Computed properties of Pd2Ni3Sn2 (R-3m)

This crystal was modelled from Au2Ni3Sn2 (R-3m) by replacing Au by Pd.

The DFT code relaxed the cell in r2SCAN, with the DFT code's soft PAW datasets, plane waves to 500 eV, Gaussian smearing of 0.1 eV. A copy was also relaxed with the hybrid HSE06, PBEsol and the hybrid HISS+SOC.

Computing times, on virtual CPUs of a shared AMD EPYC server
Method | k-points | One run
r2SCAN | 10×10×10 | 87 s on 1 CPU
PBEsol | 10×10×10 | 72 s on 1 CPU
r2SCAN+rVV10 | 10×10×10 | 49 s on 1 CPU
HSE06 | 8×8×8 | 38 s on 8 CPUs
HISS+SOC | 8×8×8 | 2.6 min on 16 CPUs
One run is the wall time to compute the 7-atom cell from scratch, at fixed geometry with those k-points, plus any analysis of its bands, orbitals and charges, which differs between methods.

A machine-learned potential finds that this structure, once disturbed, distorts and gains at least 21 meV per atom. The properties listed below are for a state with no moment on Ni. HSE06 tends to make a metal's bands too wide and its moments too large, so a GGA is often nearer to measurement. HISS+SOC tends to make a metal's bands too wide and its moments too large, so a GGA is often nearer to measurement. HISS is a doubly range-separated hybrid on PBE, with exact exchange only at middle range. The density of states is a broadened average over interpolated bands, and can be 20% or more from the value at the Fermi level itself.

The crystal is trigonal (R-3m). Its primitive cell in extended XYZ format, in Å:
7
Lattice="-2.1315 3.6919 0 2.1315 3.6919 0 -2.1315 -1.2306 -6.4922" pbc="T T T"
Ni 0 0 0
Ni 0 2.461 -0.974
Ni -2.131 3.692 -5.518
Sn -2.131 1.231 -4.929
Sn 0 4.922 -1.563
Pd 0 2.461 -3.878
Pd -2.131 3.692 -2.614

Formation energy (eV/atom): r2SCAN gives −0.197, HSE06 gives −0.325, PBEsol gives −0.271
Volume per atom (Å³): r2SCAN gives 14.60, HSE06 gives 14.51, PBEsol gives 14.36, HISS+SOC gives 14.33
Density of states at E_F (states/eV per atom): r2SCAN gives 0.58, HSE06 gives 0.40, PBEsol gives 0.59, HISS+SOC gives 0.36
Highest phonon at Γ (cm⁻¹): PBEsol gives 226

It has no band gap in r2SCAN. It has none in HSE06 or HISS+SOC either.

At 0 K, PBEsol finds almost no stiffness against one strain.